Relaxed structures: TiFe2Sn

One point defect at a time was put into TiFe2Sn: Sn-on-Ti antisite; Sn vacancy. The perfect cell has 32 atoms. Its lattice was held, and the atoms relaxed.

A neutral Sn-on-Ti antisite in TiFe2Sn (Fm-3m), 32-atom cell, relaxed in r2SCAN (VASP):
{"group": "Fm-3m", "cell": {"a": 11.989}, "sites": [["Fe", "32f", 0.1251, 0.1251, 0.3749], ["Fe", "32f", 0.1258, 0.1258, 0.1258], ["Sn", "4a", 0, 0, 0], ["Sn", "8c", 0.25, 0.25, 0.25], ["Sn", "24e", 0, 0, 0.2534], ["Ti", "4b", 0, 0, 0.5], ["Ti", "24d", 0, 0.25, 0.25]]}

A neutral Sn-on-Ti antisite in TiFe2Sn (Fm-3m), 32-atom cell, relaxed in PBEsol (VASP):
{"group": "Fm-3m", "cell": {"a": 11.917}, "sites": [["Fe", "32f", 0.1252, 0.1252, 0.3748], ["Fe", "32f", 0.1257, 0.1257, 0.1257], ["Sn", "4a", 0, 0, 0], ["Sn", "8c", 0.25, 0.25, 0.25], ["Sn", "24e", 0, 0, 0.2537], ["Ti", "4b", 0, 0, 0.5], ["Ti", "24d", 0, 0.25, 0.25]]}

A neutral Sn vacancy in TiFe2Sn (Fm-3m), 32-atom cell, spin-polarized, relaxed in r2SCAN (VASP):
{"group": "Fm-3m", "cell": {"a": 11.989}, "sites": [["Fe", "32f", 0.1042, 0.1042, 0.1042], ["Fe", "32f", 0.1266, 0.1266, 0.3734], ["Sn", "4b", 0, 0, 0.5], ["Sn", "24d", 0, 0.25, 0.25], ["Ti", "8c", 0.25, 0.25, 0.25], ["Ti", "24e", 0, 0, 0.2626]]}

A neutral Sn vacancy in TiFe2Sn (Fm-3m), 32-atom cell, spin-polarized, relaxed in PBEsol (VASP):
{"group": "Fm-3m", "cell": {"a": 11.917}, "sites": [["Fe", "32f", 0.1198, 0.1198, 0.1198], ["Fe", "32f", 0.1255, 0.1255, 0.3745], ["Sn", "4b", 0, 0, 0.5], ["Sn", "24d", 0, 0.25, 0.25], ["Ti", "8c", 0.25, 0.25, 0.25], ["Ti", "24e", 0, 0, 0.2446]]}
